Relaxed structures: TaSi2

In TaSi2, one Ta atom in 9 was replaced by Fe, Ru or Au. All runs used one cell of 27 atoms, in which the atoms and the lattice relaxed.

Fe substituting for Ta in TaSi2 (P3112), 1 in 9, relaxed in r2SCAN:
27
Lattice="4.7073 0 6.5452 -2.3516 4.1208 6.5437 -2.3516 -4.1208 6.5437" pbc="T T T"
Ta -1.177 -2.063 4.348
Si 1.109 -0.659 4.361
Si -1.187 0.633 4.414
Si -2.352 -2.829 6.544
Si -0.053 -1.294 6.528
Fe -2.352 -0.006 6.544
Ta 2.335 -0.003 6.538
Si -2.352 2.824 6.544
Si -0.036 1.297 6.557
Si -1.231 -3.447 8.728
Ta 1.173 -2.055 8.688
Si 3.584 -0.659 8.719
Si -1.183 -0.639 8.689
Si 1.117 0.651 8.723
Ta -1.167 2.062 8.735
Si 1.235 -3.447 10.904
Ta -1.169 -2.055 10.945
Si -3.579 -0.659 10.914
Si 1.187 -0.639 10.943
Si -1.113 0.651 10.91
Ta 1.171 2.062 10.898
Si 0.057 -1.294 13.105
Ta -2.331 -0.003 13.094
Si 0.041 1.297 13.075
Si 1.191 0.633 15.219
Ta 1.181 -2.063 15.284
Si -1.104 -0.659 15.271

Fe substituting for Ta in TaSi2 (P3112), 1 in 9, relaxed in PBEsol:
27
Lattice="4.695 0 6.5408 -2.3459 4.1062 6.5396 -2.3459 -4.1062 6.5396" pbc="T T T"
Ta -1.172 -2.057 4.342
Si 1.113 -0.66 4.359
Si -1.185 0.634 4.415
Si -2.346 -2.804 6.54
Si -0.049 -1.3 6.523
Fe -2.346 -0.008 6.54
Ta 2.33 -0.001 6.534
Si -2.346 2.801 6.54
Si -0.033 1.303 6.553
Si -1.224 -3.432 8.723
Ta 1.17 -2.047 8.684
Si 3.569 -0.659 8.713
Si -1.181 -0.641 8.68
Si 1.119 0.651 8.718
Ta -1.163 2.055 8.73
Si 1.227 -3.432 10.898
Ta -1.167 -2.047 10.936
Si -3.566 -0.659 10.907
Si 1.184 -0.641 10.94
Si -1.116 0.651 10.902
Ta 1.167 2.055 10.89
Si 0.052 -1.3 13.097
Ta -2.327 -0.001 13.086
Si 0.036 1.303 13.067
Si 1.188 0.634 15.205
Ta 1.175 -2.057 15.278
Si -1.11 -0.66 15.261

Fe substituting for Ta in TaSi2 (P3112), 1 in 9, relaxed in HSE06:
27
Lattice="4.7071 0 6.5337 -2.3499 4.1231 6.5311 -2.3499 -4.1231 6.5311" pbc="T T T"
Ta -1.183 -2.061 4.345
Si 1.109 -0.664 4.349
Si -1.189 0.641 4.4
Si -2.35 -2.844 6.531
Si -0.054 -1.288 6.513
Fe -2.35 -0.002 6.531
Ta 2.334 -0.007 6.525
Si -0.034 1.29 6.548
Si -2.35 2.834 6.531
Si -1.225 -3.448 8.715
Ta 1.175 -2.056 8.667
Si 3.583 -0.658 8.704
Si -1.185 -0.644 8.678
Si 1.123 0.655 8.708
Ta -1.168 2.062 8.714
Si 1.232 -3.448 10.881
Ta -1.168 -2.056 10.929
Si -3.575 -0.658 10.891
Si 1.192 -0.644 10.918
Si -1.115 0.655 10.888
Ta 1.175 2.062 10.882
Si 0.041 1.29 13.048
Si 0.061 -1.288 13.083
Ta -2.326 -0.007 13.071
Si -1.102 -0.664 15.247
Si 1.196 0.641 15.196
Ta 1.19 -2.061 15.251

Ru substituting for Ta in TaSi2 (P3112), 1 in 9, relaxed in r2SCAN:
27
Lattice="4.7259 0 6.5606 -2.3583 4.1267 6.5573 -2.3583 -4.1267 6.5573" pbc="T T T"
Ta -1.175 -2.065 4.361
Si 1.117 -0.657 4.37
Si -1.155 0.639 4.385
Si -0.022 -1.313 6.541
Si -2.358 -2.849 6.557
Ru -2.358 0.006 6.557
Ta 2.351 -0.006 6.553
Si -0.008 1.313 6.575
Si -2.358 2.829 6.557
Si -1.231 -3.451 8.745
Ta 1.179 -2.059 8.708
Si 3.599 -0.665 8.736
Si -1.158 -0.643 8.74
Si 1.133 0.655 8.74
Ta -1.162 2.069 8.757
Si 1.24 -3.451 10.93
Si -3.589 -0.665 10.939
Si 1.167 -0.643 10.935
Si -1.124 0.655 10.935
Ta 1.171 2.069 10.918
Ta -1.17 -2.059 10.967
Si 0.032 -1.313 13.134
Ta -2.342 -0.006 13.122
Si 0.018 1.313 13.1
Ta 1.185 -2.065 15.314
Si -1.108 -0.657 15.305
Si 1.164 0.639 15.29

Ru substituting for Ta in TaSi2 (P3112), 1 in 9, relaxed in PBEsol:
27
Lattice="4.7125 0 6.5579 -2.352 4.1112 6.5547 -2.352 -4.1112 6.5547" pbc="T T T"
Ta -1.172 -2.056 4.359
Si 1.122 -0.658 4.369
Si -1.154 0.642 4.385
Si -0.021 -1.315 6.539
Si -2.352 -2.826 6.555
Ru -2.352 0.004 6.555
Ta 2.345 -0.004 6.551
Si -0.009 1.316 6.572
Si -2.352 2.808 6.555
Si -1.223 -3.436 8.742
Ta 1.176 -2.052 8.705
Si 3.583 -0.665 8.732
Si -1.157 -0.645 8.735
Si 1.134 0.655 8.736
Ta -1.161 2.059 8.754
Si 1.232 -3.436 10.926
Si -3.574 -0.665 10.935
Si 1.165 -0.645 10.933
Si -1.125 0.655 10.931
Ta 1.169 2.059 10.914
Ta -1.167 -2.052 10.962
Si 0.03 -1.315 13.129
Ta -2.336 -0.004 13.117
Si 0.017 1.316 13.095
Ta 1.181 -2.056 15.309
Si -1.113 -0.658 15.299
Si 1.163 0.642 15.282

Ru substituting for Ta in TaSi2 (P3112), 1 in 9, relaxed in HSE06:
27
Lattice="4.7251 0 6.5462 -2.3563 4.1284 6.5416 -2.3563 -4.1284 6.5416" pbc="T T T"
Ta -1.176 -2.065 4.352
Si 1.118 -0.657 4.358
Si -1.153 0.641 4.377
Si -2.356 -2.856 6.542
Si -0.024 -1.313 6.525
Ru -2.356 0.011 6.542
Ta 2.35 -0.01 6.537
Si -2.356 2.829 6.542
Si -0.006 1.311 6.562
Si -1.227 -3.452 8.725
Ta 1.18 -2.059 8.687
Si 3.598 -0.664 8.717
Si -1.157 -0.643 8.718
Si 1.139 0.656 8.721
Ta -1.158 2.07 8.737
Si 1.239 -3.452 10.905
Ta -1.167 -2.059 10.943
Si -3.586 -0.664 10.913
Si 1.17 -0.643 10.911
Si -1.127 0.656 10.908
Ta 1.17 2.07 10.893
Si 0.037 -1.313 13.105
Ta -2.338 -0.01 13.093
Si 0.019 1.311 13.068
Ta 1.188 -2.065 15.278
Si -1.105 -0.657 15.271
Si 1.166 0.641 15.252

Au substituting for Ta in TaSi2 (P3112), 1 in 9, relaxed in r2SCAN:
27
Lattice="4.7402 0 6.6415 -2.3736 4.1442 6.644 -2.3736 -4.1442 6.644" pbc="T T T"
Si -1.152 0.662 4.341
Ta -1.219 -2.032 4.443
Si 1.125 -0.682 4.422
Si -2.374 -2.909 6.644
Si 0.052 -1.381 6.607
Ta 2.347 -0.009 6.631
Au -2.374 0.05 6.644
Si -2.374 2.911 6.644
Si 0.062 1.376 6.681
Ta 1.173 -2.091 8.82
Si 3.604 -0.687 8.828
Si 1.134 0.677 8.84
Si -1.237 -3.466 8.852
Si -1.154 -0.664 8.924
Ta -1.19 2.055 8.856
Si 1.146 -0.664 11.005
Si 1.23 -3.466 11.077
Ta -1.18 -2.091 11.109
Si -3.611 -0.687 11.102
Si -1.141 0.677 11.089
Ta 1.183 2.055 11.073
Si -0.069 1.376 13.248
Si -0.059 -1.381 13.323
Ta -2.354 -0.009 13.298
Ta 1.212 -2.032 15.487
Si -1.132 -0.682 15.507
Si 1.145 0.662 15.588

Au substituting for Ta in TaSi2 (P3112), 1 in 9, relaxed in PBEsol:
27
Lattice="4.7236 0 6.6348 -2.3667 4.1292 6.6383 -2.3667 -4.1292 6.6383" pbc="T T T"
Si -1.152 0.664 4.343
Ta -1.215 -2.026 4.439
Si 1.125 -0.682 4.418
Si -2.367 -2.887 6.638
Si 0.044 -1.375 6.605
Au -2.367 0.043 6.638
Ta 2.339 -0.009 6.624
Si -2.367 2.891 6.638
Si 0.052 1.371 6.67
Si -1.229 -3.451 8.845
Ta 1.169 -2.083 8.811
Si 3.587 -0.685 8.821
Si 1.136 0.676 8.832
Ta -1.187 2.048 8.849
Si -1.152 -0.666 8.913
Si 1.142 -0.666 10.999
Si 1.22 -3.451 11.066
Ta -1.179 -2.083 11.101
Si -3.596 -0.685 11.091
Si -1.146 0.676 11.079
Ta 1.177 2.048 11.063
Si -0.062 1.371 13.241
Si -0.053 -1.375 13.307
Ta -2.348 -0.009 13.287
Ta 1.205 -2.026 15.473
Si -1.135 -0.682 15.494
Si 1.142 0.664 15.569

Au substituting for Ta in TaSi2 (P3112), 1 in 9, relaxed in HSE06:
27
Lattice="4.7397 0 6.6307 -2.3736 4.1449 6.6333 -2.3736 -4.1449 6.6333" pbc="T T T"
Si -1.152 0.666 4.334
Ta -1.223 -2.025 4.436
Si 1.127 -0.685 4.414
Si -2.374 -2.906 6.633
Si 0.05 -1.38 6.596
Au -2.374 0.035 6.633
Ta 2.344 -0.007 6.621
Si -2.374 2.908 6.633
Si 0.058 1.376 6.668
Si -1.236 -3.467 8.838
Ta 1.171 -2.093 8.805
Si 3.602 -0.686 8.813
Si 1.136 0.68 8.827
Ta -1.191 2.051 8.837
Si -1.153 -0.665 8.911
Si 1.146 -0.665 10.986
Si 1.228 -3.467 11.059
Ta -1.179 -2.093 11.093
Si -3.609 -0.686 11.084
Si -1.143 0.68 11.071
Ta 1.184 2.051 11.061
Si -0.065 1.376 13.229
Si -0.057 -1.38 13.301
Ta -2.351 -0.007 13.276
Ta 1.215 -2.025 15.461
Si -1.134 -0.685 15.483
Si 1.144 0.666 15.564
